Computed properties of Ti5Co4Ag (P4/mmm)

This crystal was built from Ti5Co4Al (P4/mmm) by replacing Al by Ag.

How was it computed?
GPAW relaxed the cell in PBEsol, with GPAW's PBE PAW data sets, plane waves to 650 eV, Gaussian smearing of 0.1 eV. A copy was also relaxed with the machine-learned potential SevenNet-l3i5.

Computing times, on virtual CPUs of a shared Intel Xeon server
Method | k-points | One run
PBEsol (GPAW) | 11×11×2 | 4.3 min on 8 CPUs
SevenNet-l3i5 | n/a | under 1 s on 1 CPU
PBEsol+DMFT (w2dynamics) | 12×12×2 | not given
One run is the wall time to compute the 10-atom cell from scratch, at fixed geometry with those k-points, plus any analysis of its bands, orbitals and charges, which differs between methods. DMFT's k-points and times are for primitive cells, which can have fewer atoms, and one run covers its bands and all the iterations of its loop.

The density of states is a broadened average over interpolated bands, and can be 20% or more from the value at the Fermi level itself. The spins were started parallel, and another order may lie lower.

Where are the atoms?
data_Ti5Co4Ag
_symmetry_space_group_name_H-M 'P4/mmm'
_symmetry_Int_Tables_number 123
_cell_length_a 2.897
_cell_length_b 2.897
_cell_length_c 16.062
_cell_angle_alpha 90
_cell_angle_beta 90
_cell_angle_gamma 90
loop_
_atom_site_label
_atom_site_fract_x
_atom_site_fract_y
_atom_site_fract_z
Ag1 0.5 0.5 0.5
Ti1 0 0 0
Ti2 0 0 0.1871
Ti3 0 0 0.3745
Co1 0.5 0.5 0.0934
Co2 0.5 0.5 0.2777

What does the calculation predict?
Property | PBEsol | SevenNet-l3i5
Formation energy (eV/atom) | −0.318 | −0.396
Spin moment per atom (μB) | 0.28 | n/a
Volume per atom (Å³) | 13.48 | 13.97
Bulk modulus (GPa) | n/a | 141
Density of states at E_F (states/eV per atom) | 1.12 | n/a

It has no band gap in PBEsol, and the states at the Fermi level are mainly Ti d and Co d. Dynamical mean-field theory (PBEsol+DMFT in w2dynamics; U = 7.3 eV and J = 0.88 eV on Co d; U = 3.7 eV and J = 0.57 eV on Ti d) describes the paramagnet at 600 K. Such results depend on U and J. The paramagnet is a Fermi liquid. It has a mass enhancement of 1.5 and no large unscreened d moment.

What is known of its stability?
At 0 K, SevenNet-l3i5 finds it unstable, with imaginary vibration in a supercell of 40 atoms (down to 39i cm⁻¹).